Relaxed structures: HfSe2

Superlattices of HfSe2 and VSe2 were built with (0001) interfaces. Each has n planes of Hf and then n of V, and n was varied. Each stands free: its atoms and lattice relaxed, so the two kinds of layer share one in-plane lattice. The two pure crystals are given unstrained, in the same structure.

HfSe2 (P-3m1), relaxed in rev-vdW-DF2 (VASP):
{"group": "P-3m1", "cell": {"a": 3.734, "c": 6.171}, "sites": [["Hf", "1a", 0, 0, 0], ["Se", "2d", "1/3", "2/3", 0.2564]]}

HfVSe4 (P-3m1), 1 + 1 superlattice, spin-polarized, unstable to distortion according to a learned potential, relaxed in rev-vdW-DF2 (VASP):
{"group": "P-3m1", "cell": {"a": 3.587, "c": 12.016}, "sites": [["Hf", "1b", 0, 0, 0.5], ["Se", "2d", "1/3", "2/3", 0.1218], ["Se", "2d", "1/3", "2/3", 0.6372], ["V", "1a", 0, 0, 0]]}

HfVSe4 (P-3m1), 1 + 1 superlattice, spin-polarized, unstable to distortion according to a learned potential, relaxed in r2SCAN+D3(BJ) (VASP):
{"group": "P-3m1", "cell": {"a": 3.606, "c": 12.074}, "sites": [["Hf", "1b", 0, 0, 0.5], ["Se", "2d", "1/3", "2/3", 0.1199], ["Se", "2d", "1/3", "2/3", 0.6336], ["V", "1a", 0, 0, 0]]}

HfVSe4 (P-3m1), 2 + 2 superlattice, spin-polarized, unstable to distortion according to a learned potential, relaxed in rev-vdW-DF2 (VASP):
{"group": "P-3m1", "cell": {"a": 3.587, "c": 24.01}, "sites": [["Hf", "2c", 0, 0, 0.3697], ["Se", "2d", "1/3", "2/3", 0.1802], ["Se", "2d", "1/3", "2/3", 0.4384], ["Se", "2d", "1/3", "2/3", 0.6989], ["Se", "2d", "1/3", "2/3", 0.9417], ["V", "2c", 0, 0, 0.1193]]}

HfVSe4 (P-3m1), 2 + 2 superlattice, spin-polarized, unstable to distortion according to a learned potential, relaxed in r2SCAN+D3(BJ) (VASP):
{"group": "P-3m1", "cell": {"a": 3.612, "c": 24.05}, "sites": [["Hf", "2c", 0, 0, 0.3695], ["Se", "2d", "1/3", "2/3", 0.179], ["Se", "2d", "1/3", "2/3", 0.4364], ["Se", "2d", "1/3", "2/3", 0.6974], ["Se", "2d", "1/3", "2/3", 0.941], ["V", "2c", 0, 0, 0.1192]]}

VSe2 (P-3m1), spin-polarized, relaxed in rev-vdW-DF2 (VASP):
{"group": "P-3m1", "cell": {"a": 3.33, "c": 6.142}, "sites": [["Se", "2d", "1/3", "2/3", 0.2558], ["V", "1a", 0, 0, 0]]}
